Relaxed structures: RuCoNiAl

One point defect at a time was put into RuCoNiAl: Co vacancy; Ni-on-Ru antisite; B interstitial. The perfect cell has 32 atoms. Its lattice was held, and the atoms relaxed.

RuCoNiAl (I-4m2), spin-polarized, relaxed in r2SCAN:
{"group": "I-4m2", "cell": {"a": 3.586, "c": 7.678}, "sites": [["Al", "2a", 0, 0, 0], ["Co", "2d", 0, 0.5, 0.75], ["Ni", "2b", 0, 0, 0.5], ["Ru", "2c", 0, 0.5, 0.25]]}

A neutral Co vacancy in RuCoNiAl (I-4m2), 32-atom cell, spin-polarized, relaxed in r2SCAN:
{"group": "P-4m2", "cell": {"a": 7.173, "c": 7.678}, "sites": [["Al", "4j", 0, 0.2399, 0.2539], ["Al", "4k", 0.2525, 0.5, 0.7453], ["Co", "1c", 0.5, 0.5, 0.5], ["Co", "2g", 0, 0.5, 0.4985], ["Co", "4h", 0.2511, 0.2511, 0], ["Ni", "4j", 0, 0.2584, 0.7561], ["Ni", "4k", 0.2479, 0.5, 0.2522], ["Ru", "1a", 0, 0, 0], ["Ru", "1b", 0.5, 0.5, 0], ["Ru", "2g", 0, 0.5, 0.0058], ["Ru", "4i", 0.2414, 0.2414, 0.5]]}

A neutral Co vacancy in RuCoNiAl (I-4m2), 32-atom cell, spin-polarized, relaxed in PBEsol:
{"group": "P-4m2", "cell": {"a": 7.225, "c": 7.319}, "sites": [["Al", "4j", 0, 0.2431, 0.2496], ["Al", "4k", 0.2531, 0.5, 0.7456], ["Co", "1c", 0.5, 0.5, 0.5], ["Co", "2g", 0, 0.5, 0.4999], ["Co", "4h", 0.2518, 0.2518, 0], ["Ni", "4j", 0, 0.2567, 0.7562], ["Ni", "4k", 0.2482, 0.5, 0.2522], ["Ru", "1a", 0, 0, 0], ["Ru", "1b", 0.5, 0.5, 0], ["Ru", "2g", 0, 0.5, 0.0033], ["Ru", "4i", 0.2411, 0.2411, 0.5]]}

A neutral Ni-on-Ru antisite in RuCoNiAl (I-4m2), 32-atom cell, spin-polarized, relaxed in r2SCAN:
{"group": "P-4m2", "cell": {"a": 7.173, "c": 7.678}, "sites": [["Al", "4j", 0, 0.2514, 0.7488], ["Al", "4k", 0.2564, 0.5, 0.2557], ["Co", "1a", 0, 0, 0], ["Co", "1b", 0.5, 0.5, 0], ["Co", "2g", 0, 0.5, 0.0013], ["Co", "4i", 0.2545, 0.2545, 0.5], ["Ni", "1c", 0.5, 0.5, 0.5], ["Ni", "4j", 0, 0.2516, 0.25], ["Ni", "4k", 0.2517, 0.5, 0.7463], ["Ru", "1d", 0, 0, 0.5], ["Ru", "2g", 0, 0.5, 0.4998], ["Ru", "4h", 0.2519, 0.2519, 0]]}

A neutral Ni-on-Ru antisite in RuCoNiAl (I-4m2), 32-atom cell, spin-polarized, relaxed in PBEsol:
{"group": "P-4m2", "cell": {"a": 7.225, "c": 7.319}, "sites": [["Al", "4j", 0, 0.2489, 0.7507], ["Al", "4k", 0.2584, 0.5, 0.2581], ["Co", "1a", 0, 0, 0], ["Co", "1b", 0.5, 0.5, 0], ["Co", "2g", 0, 0.5, 0.0007], ["Co", "4i", 0.2503, 0.2503, 0.5], ["Ni", "1c", 0.5, 0.5, 0.5], ["Ni", "4j", 0, 0.2514, 0.249], ["Ni", "4k", 0.2485, 0.5, 0.7469], ["Ru", "1d", 0, 0, 0.5], ["Ru", "2g", 0, 0.5, 0.499], ["Ru", "4h", 0.2527, 0.2527, 0]]}

A neutral B interstitial in RuCoNiAl (I-4m2), 32-atom cell, spin-polarized, relaxed in r2SCAN:
33
Lattice="0 -7.1728 0 -7.1728 0 0 0 0 -7.6784" pbc="T T T"
Ni -5.399 -5.399 -7.673
Ni -1.774 -5.399 -7.673
Ni -5.399 -1.774 -7.673
Ni -1.774 -1.774 -7.673
Al 0 0 -7.65
Al -3.586 -3.586 -7.609
Al -3.586 0 -7.607
Co -3.586 -5.377 -5.756
Co 0 -5.387 -5.753
Ru -5.425 -3.586 -5.768
Ru -1.748 -3.586 -5.768
Co -3.586 -1.795 -5.756
Co 0 -1.786 -5.753
Ru -5.39 0 -5.747
Ru -1.783 0 -5.747
Ni -3.586 -3.586 -3.981
Ni -3.586 0 -3.89
Al -5.388 -5.383 -3.822
Al -1.784 -5.383 -3.822
Ni 0 -3.586 -3.825
Al -5.388 -1.79 -3.822
Al -1.784 -1.79 -3.822
Ni 0 0 -3.85
B -3.586 -3.586 -2.07
Ru -3.586 -5.552 -1.922
Ru 0 -5.413 -1.916
Co -5.501 -3.586 -1.895
Co -1.672 -3.586 -1.895
Ru 0 -1.76 -1.916
Ru -3.586 -1.621 -1.922
Co -5.428 0 -1.906
Co -1.745 0 -1.906
Al 0 -3.586 -0.022

A neutral B interstitial in RuCoNiAl (I-4m2), 32-atom cell, spin-polarized, relaxed in PBEsol:
33
Lattice="0 -7.2246 0 -7.2246 0 0 0 0 -7.3185" pbc="T T T"
Ni -5.449 -5.442 -7.304
Ni -1.776 -5.442 -7.304
Ni -5.449 -1.783 -7.304
Ni -1.776 -1.783 -7.304
Al 0 0 -7.292
Al -3.612 -3.612 -7.207
Al -3.612 0 -7.239
Co -3.612 -5.428 -5.505
Co 0 -5.434 -5.473
Ru -5.494 -3.612 -5.499
Ru -1.73 -3.612 -5.499
Co -3.612 -1.797 -5.505
Co 0 -1.791 -5.473
Ru -5.432 0 -5.466
Ru -1.792 0 -5.466
Ni -3.612 -3.612 -3.874
Ni -3.612 0 -3.727
Ni 0 0 -3.658
Al -5.409 -5.403 -3.648
Al -1.816 -5.403 -3.648
Ni 0 -3.612 -3.636
Al -5.409 -1.821 -3.648
Al -1.816 -1.821 -3.648
B -3.612 -3.612 -1.991
Ru -3.612 -5.592 -1.809
Ru 0 -5.434 -1.829
Co -5.515 -3.612 -1.803
Co -1.71 -3.612 -1.803
Ru 0 -1.791 -1.829
Ru -3.612 -1.633 -1.809
Co -5.49 0 -1.835
Co -1.734 0 -1.835
Al 0 -3.612 -0.016
